Relaxed structures: LuAu2

A uniaxial stress strained LuAu2 along [0001]. Positive strain is tensile. The atoms and the rest of the lattice relaxed, so that the only stress is the imposed one.

LuAu2 (P6/mmm), relaxed in r2SCAN (our DFT code):
{"group": "P6/mmm", "cell": {"a": 4.658, "c": 3.275}, "sites": [["Au", "2d", "1/3", "2/3", 0.5], ["Lu", "1a", 0, 0, 0]]}

LuAu2 (P6/mmm), relaxed in WC (GPAW):
{"group": "P6/mmm", "cell": {"a": 4.662, "c": 3.221}, "sites": [["Au", "2d", "1/3", "2/3", 0.5], ["Lu", "1a", 0, 0, 0]]}

LuAu2 (P6/mmm), relaxed in OFR2 (VASP):
{"group": "P6/mmm", "cell": {"a": 4.631, "c": 3.234}, "sites": [["Au", "2d", "1/3", "2/3", 0.5], ["Lu", "1a", 0, 0, 0]]}

LuAu2 (P6/mmm), relaxed in r2SCAN+D4 (our DFT code):
{"group": "P6/mmm", "cell": {"a": 4.648, "c": 3.253}, "sites": [["Au", "2d", "1/3", "2/3", 0.5], ["Lu", "1a", 0, 0, 0]]}

LuAu2 (P6/mmm), relaxed in HSE06 (our DFT code):
{"group": "P6/mmm", "cell": {"a": 4.666, "c": 3.35}, "sites": [["Au", "2d", "1/3", "2/3", 0.5], ["Lu", "1a", 0, 0, 0]]}

LuAu2 (P6/mmm), relaxed in vdW-DF-cx (SIESTA):
{"group": "P6/mmm", "cell": {"a": 4.666, "c": 3.189}, "sites": [["Au", "2d", "1/3", "2/3", 0.5], ["Lu", "1a", 0, 0, 0]]}

LuAu2 (P6/mmm), +1.2% uniaxial strain along [0001], relaxed in r2SCAN (our DFT code):
{"group": "P6/mmm", "cell": {"a": 4.65, "c": 3.315}, "sites": [["Au", "2d", "1/3", "2/3", 0.5], ["Lu", "1a", 0, 0, 0]]}

LuAu2 (P6/mmm), +1.2% uniaxial strain along [0001], relaxed in PBEsol (our DFT code):
{"group": "P6/mmm", "cell": {"a": 4.628, "c": 3.25}, "sites": [["Au", "2d", "1/3", "2/3", 0.5], ["Lu", "1a", 0, 0, 0]]}

LuAu2 (P6/mmm), +1.2% uniaxial strain along [0001], relaxed in WC (GPAW):
{"group": "P6/mmm", "cell": {"a": 4.654, "c": 3.26}, "sites": [["Au", "2d", "1/3", "2/3", 0.5], ["Lu", "1a", 0, 0, 0]]}

LuAu2 (P6/mmm), +1.2% uniaxial strain along [0001], relaxed in OFR2 (VASP):
{"group": "P6/mmm", "cell": {"a": 4.624, "c": 3.272}, "sites": [["Au", "2d", "1/3", "2/3", 0.5], ["Lu", "1a", 0, 0, 0]]}

LuAu2 (P6/mmm), +1.2% uniaxial strain along [0001], relaxed in r2SCAN+D4 (our DFT code):
{"group": "P6/mmm", "cell": {"a": 4.64, "c": 3.293}, "sites": [["Au", "2d", "1/3", "2/3", 0.5], ["Lu", "1a", 0, 0, 0]]}

LuAu2 (P6/mmm), +1.2% uniaxial strain along [0001], relaxed in HSE06 (our DFT code):
{"group": "P6/mmm", "cell": {"a": 4.658, "c": 3.392}, "sites": [["Au", "2d", "1/3", "2/3", 0.5], ["Lu", "1a", 0, 0, 0]]}

LuAu2 (P6/mmm), +1.2% uniaxial strain along [0001], relaxed in vdW-DF-cx (SIESTA):
{"group": "P6/mmm", "cell": {"a": 4.658, "c": 3.227}, "sites": [["Au", "2d", "1/3", "2/3", 0.5], ["Lu", "1a", 0, 0, 0]]}

LuAu2 (P6/mmm), +2.4% uniaxial strain along [0001], relaxed in r2SCAN (our DFT code):
{"group": "P6/mmm", "cell": {"a": 4.642, "c": 3.354}, "sites": [["Au", "2d", "1/3", "2/3", 0.5], ["Lu", "1a", 0, 0, 0]]}

LuAu2 (P6/mmm), +2.4% uniaxial strain along [0001], relaxed in PBEsol (our DFT code):
{"group": "P6/mmm", "cell": {"a": 4.62, "c": 3.288}, "sites": [["Au", "2d", "1/3", "2/3", 0.5], ["Lu", "1a", 0, 0, 0]]}

LuAu2 (P6/mmm), +2.4% uniaxial strain along [0001], relaxed in WC (GPAW):
{"group": "P6/mmm", "cell": {"a": 4.646, "c": 3.298}, "sites": [["Au", "2d", "1/3", "2/3", 0.5], ["Lu", "1a", 0, 0, 0]]}

LuAu2 (P6/mmm), +2.4% uniaxial strain along [0001], relaxed in OFR2 (VASP):
{"group": "P6/mmm", "cell": {"a": 4.617, "c": 3.311}, "sites": [["Au", "2d", "1/3", "2/3", 0.5], ["Lu", "1a", 0, 0, 0]]}

LuAu2 (P6/mmm), +2.4% uniaxial strain along [0001], relaxed in r2SCAN+D4 (our DFT code):
{"group": "P6/mmm", "cell": {"a": 4.632, "c": 3.332}, "sites": [["Au", "2d", "1/3", "2/3", 0.5], ["Lu", "1a", 0, 0, 0]]}

LuAu2 (P6/mmm), +2.4% uniaxial strain along [0001], relaxed in HSE06 (our DFT code):
{"group": "P6/mmm", "cell": {"a": 4.652, "c": 3.433}, "sites": [["Au", "2d", "1/3", "2/3", 0.5], ["Lu", "1a", 0, 0, 0]]}

LuAu2 (P6/mmm), +2.4% uniaxial strain along [0001], relaxed in vdW-DF-cx (SIESTA):
{"group": "P6/mmm", "cell": {"a": 4.649, "c": 3.265}, "sites": [["Au", "2d", "1/3", "2/3", 0.5], ["Lu", "1a", 0, 0, 0]]}

LuAu2 (P6/mmm), +3.6% uniaxial strain along [0001], relaxed in r2SCAN (our DFT code):
{"group": "P6/mmm", "cell": {"a": 4.632, "c": 3.393}, "sites": [["Au", "2d", "1/3", "2/3", 0.5], ["Lu", "1a", 0, 0, 0]]}

LuAu2 (P6/mmm), +3.6% uniaxial strain along [0001], relaxed in PBEsol (our DFT code):
{"group": "P6/mmm", "cell": {"a": 4.612, "c": 3.327}, "sites": [["Au", "2d", "1/3", "2/3", 0.5], ["Lu", "1a", 0, 0, 0]]}

LuAu2 (P6/mmm), +3.6% uniaxial strain along [0001], relaxed in WC (GPAW):
{"group": "P6/mmm", "cell": {"a": 4.638, "c": 3.337}, "sites": [["Au", "2d", "1/3", "2/3", 0.5], ["Lu", "1a", 0, 0, 0]]}

LuAu2 (P6/mmm), +3.6% uniaxial strain along [0001], relaxed in OFR2 (VASP):
{"group": "P6/mmm", "cell": {"a": 4.607, "c": 3.35}, "sites": [["Au", "2d", "1/3", "2/3", 0.5], ["Lu", "1a", 0, 0, 0]]}

LuAu2 (P6/mmm), +3.6% uniaxial strain along [0001], relaxed in r2SCAN+D4 (our DFT code):
{"group": "P6/mmm", "cell": {"a": 4.623, "c": 3.371}, "sites": [["Au", "2d", "1/3", "2/3", 0.5], ["Lu", "1a", 0, 0, 0]]}

LuAu2 (P6/mmm), +3.6% uniaxial strain along [0001], relaxed in HSE06 (our DFT code):
{"group": "P6/mmm", "cell": {"a": 4.646, "c": 3.473}, "sites": [["Au", "2d", "1/3", "2/3", 0.5], ["Lu", "1a", 0, 0, 0]]}

LuAu2 (P6/mmm), +3.6% uniaxial strain along [0001], relaxed in vdW-DF-cx (SIESTA):
{"group": "P6/mmm", "cell": {"a": 4.641, "c": 3.303}, "sites": [["Au", "2d", "1/3", "2/3", 0.5], ["Lu", "1a", 0, 0, 0]]}

LuAu2 (P6/mmm), +3.6% uniaxial strain along [0001], other dimensions held, relaxed in r2SCAN (our DFT code):
{"group": "P6/mmm", "cell": {"a": 4.658, "c": 3.393}, "sites": [["Au", "2d", "1/3", "2/3", 0.5], ["Lu", "1a", 0, 0, 0]]}

LuAu2 (P6/mmm), +3.6% uniaxial strain along [0001], other dimensions held, relaxed in PBEsol (our DFT code):
{"group": "P6/mmm", "cell": {"a": 4.636, "c": 3.327}, "sites": [["Au", "2d", "1/3", "2/3", 0.5], ["Lu", "1a", 0, 0, 0]]}

LuAu2 (P6/mmm), +3.6% uniaxial strain along [0001], other dimensions held, relaxed in WC (GPAW):
{"group": "P6/mmm", "cell": {"a": 4.662, "c": 3.337}, "sites": [["Au", "2d", "1/3", "2/3", 0.5], ["Lu", "1a", 0, 0, 0]]}

LuAu2 (P6/mmm), +3.6% uniaxial strain along [0001], other dimensions held, relaxed in OFR2 (VASP):
{"group": "P6/mmm", "cell": {"a": 4.631, "c": 3.35}, "sites": [["Au", "2d", "1/3", "2/3", 0.5], ["Lu", "1a", 0, 0, 0]]}

LuAu2 (P6/mmm), +3.6% uniaxial strain along [0001], other dimensions held, relaxed in r2SCAN+D4 (our DFT code):
{"group": "P6/mmm", "cell": {"a": 4.648, "c": 3.371}, "sites": [["Au", "2d", "1/3", "2/3", 0.5], ["Lu", "1a", 0, 0, 0]]}

LuAu2 (P6/mmm), +3.6% uniaxial strain along [0001], other dimensions held, relaxed in HSE06 (our DFT code):
{"group": "P6/mmm", "cell": {"a": 4.664, "c": 3.473}, "sites": [["Au", "2d", "1/3", "2/3", 0.5], ["Lu", "1a", 0, 0, 0]]}

LuAu2 (P6/mmm), +3.6% uniaxial strain along [0001], other dimensions held, relaxed in vdW-DF-cx (SIESTA):
{"group": "P6/mmm", "cell": {"a": 4.667, "c": 3.303}, "sites": [["Au", "2d", "1/3", "2/3", 0.5], ["Lu", "1a", 0, 0, 0]]}
